Crystal record: Mg3SSe2 (Cc)

The starting structure is a calculated one from the Alexandria database (agm005644775).

Method
Structure relaxed by HSE06 in the program VASP. Relaxed separately: r2SCAN (VASP) and the machine-learned potential MACE-MPA-0.

Computing times, on virtual CPUs of a shared Intel Xeon server
Method | k-points | One run
HSE06 (VASP) | 2×2×2 | 4.3 min on 1 CPU
r2SCAN (VASP) | 4×4×4 | 5.4 min on 1 CPU
r2SCAN+rVV10 (VASP) | 4×4×4 | 6.4 min on 1 CPU
TASK (VASP) | 4×4×4 | 4.3 min on 1 CPU
N12-SX (VASP) | 2×2×2 | 3.7 min on 2 CPUs
MACE-MPA-0 | n/a | under 1 s on 1 CPU
One run is the wall time to compute the 12-atom cell from scratch, at fixed geometry with those k-points, plus any analysis of its bands, orbitals and charges, which differs between methods. Semilocal runs correct the energies, forces and stresses of HSE06 (VASP) and N12-SX (VASP) for a coarse k-mesh, and a single run's time leaves them out.

The formation energy's elemental references include the S8 molecule. The HSE06 k-mesh is coarse, which can put its gap about 0.05 eV off.

Structure
The crystal is monoclinic (Cc). Its primitive cell in POSCAR format:
Mg3SSe2
1.0
3.5794 -6.2051 0.0003
3.5794 6.2051 0.0003
-2.3765 0 6.7484
Mg S Se
6 2 4
Direct
0.9231 0.078 0.9999
0.078 0.9231 0.4999
0.7602 0.2473 0.5132
0.2473 0.7602 0.0132
0.6022 0.4347 0.0136
0.4347 0.6022 0.5136
0.9639 0.8012 0.1341
0.8012 0.9639 0.6341
0.2979 0.4657 0.1336
0.4657 0.2979 0.6336
0.1306 0.6354 0.6334
0.6354 0.1306 0.1334

Properties
Property | Method and value
Band gap (eV) | HSE06 gives 3.83, r2SCAN gives 3.50
Formation energy (eV/atom) | HSE06 gives −1.456, r2SCAN gives −1.527, MACE-MPA-0 gives −1.308
Volume per atom (Å³) | HSE06 gives 24.98, r2SCAN gives 24.92, MACE-MPA-0 gives 25.86
Bulk modulus (GPa) | MACE-MPA-0 gives 50

In HSE06 the gap is direct; the valence edge is mainly Se p; the conduction edge is mainly Se s and Mg s. TASK in the program VASP disagrees on the band gap, giving 5.14 eV. Local-orbital LDA in the program GPAW disagrees on the band gap, giving 2.49 eV.

Stability
At 0 K, PBEsol in the program VASP finds no imaginary vibration at the zone centre.